CaSn2S3 (P-3m1)

CaSn2S3 was derived from CaSn2Se3 (P-3m1) by replacing Se by S.

HSE06: hybrid DFT (our DFT code), gave the structure
r2SCAN: meta-GGA DFT (our DFT code), relaxed for itself
RPA@r2SCAN: random-phase approximation (VASP), at the HSE06 geometry

Computing times, on virtual CPUs of a shared AMD EPYC server
Method | k-points | One run
HSE06 (our DFT code) | 7×7×3 | 57 s on 2 CPUs
HSE06 (VASP) | 4×4×2 | not given
r2SCAN (our DFT code) | 7×7×3 | 21 s on 1 CPU
HLE17 (VASP) | 7×7×3 | not given
mBJ (VASP) | 7×7×3 | not given
DD-r2SCANH (VASP) | 4×4×2 | not given
RPA@r2SCAN (VASP) | n/a | not given
One run is the wall time to compute the 6-atom cell from scratch, at fixed geometry with those k-points, plus any analysis of its bands, orbitals and charges, which differs between methods. One run of DD-r2SCANH (VASP) leaves out the run for its permittivity. Semilocal runs correct the energies, forces and stresses of HSE06 (VASP) for a coarse k-mesh, and a single run's time leaves them out. The RPA's time for a cell covers about twenty starts of its program, on the primitive cell and several k-meshes, which count as one run.

The formation energy's elemental references include the S8 molecule. The RPA's numerical error is about 5 meV per atom in a crystal with a clear gap and 15 in one without, or at times three times that, so it doesn't resolve smaller differences.

Property | HSE06 | r2SCAN | RPA@r2SCAN
Band gap (eV) | 0.89 | 0.68 | n/a
Formation energy (eV/atom) | −0.976 | −1.065 | −1.119
Volume per atom (Å³) | 24.45 | 24.44 | n/a
Harmonic-mean electron mass (m_e) | 0.235 | 0.241 | n/a

In HSE06 the gap is direct; the valence edge is mainly S p and Sn s; the conduction edge is mainly Sn p and S s. HLE17 in the program VASP disagrees on the band gap, giving 1.33 eV. LDA in the program VASP disagrees on the band gap, giving 0.24 eV.

At 0 K, PBEsol in our DFT code finds no imaginary vibration at the zone centre, though the machine-learned potential PET-MAD-S 1.6 finds it unstable, with imaginary vibration in a supercell of 24 atoms (down to 45i cm⁻¹).

The crystal is trigonal (P-3m1). Its primitive cell in JSON:
{"lattice_angstrom": [[4.0946, 0.0, 0.0], [-2.0473, 3.5461, 0.0], [0.0, 0.0, 10.1023]], "species": ["Ca", "S", "S", "S", "Sn", "Sn"], "fractional": [[0.0, 0.0, 0.0], [0.0, 0.0, 0.5], [0.3333, 0.6667, 0.8402], [0.6667, 0.3333, 0.1598], [0.3333, 0.6667, 0.3321], [0.6667, 0.3333, 0.6679]]}